Relaxed structures: CsZnSb

In CsZnSb, every Zn atom was replaced by Hg or Pb. Each began in the structure of CsZnSb, and the atoms and the lattice relaxed within its symmetry.

CsZnSb (R3m), relaxed in PBEsol (VASP):
{"group": "R3m", "cell": {"a": 4.528, "c": 18.606}, "sites": [["Cs", "3a", 0, 0, 0.0001], ["Sb", "3a", 0, 0, 0.5082], ["Zn", "3a", 0, 0, 0.1847]]}

CsZnSb (R3m), relaxed in LDA (SIESTA):
{"group": "R3m", "cell": {"a": 4.516, "c": 18.065}, "sites": [["Cs", "3a", 0, 0, 0.9998], ["Sb", "3a", 0, 0, 0.5071], ["Zn", "3a", 0, 0, 0.1861]]}

CsHgSb (R3m), relaxed in PBEsol (VASP) (doubtful: two programs disagree under PBEsol):
{"group": "R3m", "cell": {"a": 4.825, "c": 18.535}, "sites": [["Cs", "3a", 0, 0, 0.0023], ["Hg", "3a", 0, 0, 0.8103], ["Sb", "3a", 0, 0, 0.4945]]}

CsPbSb (R3m), relaxed in PBEsol (VASP):
{"group": "R3m", "cell": {"a": 4.561, "c": 20.902}, "sites": [["Cs", "3a", 0, 0, 0.9901], ["Pb", "3a", 0, 0, 0.7908], ["Sb", "3a", 0, 0, 0.5261]]}

CsPbSb (R3m), relaxed in LDA (SIESTA):
{"group": "R3m", "cell": {"a": 4.537, "c": 20.299}, "sites": [["Cs", "3a", 0, 0, 0.0082], ["Pb", "3a", 0, 0, 0.2111], ["Sb", "3a", 0, 0, 0.4737]]}
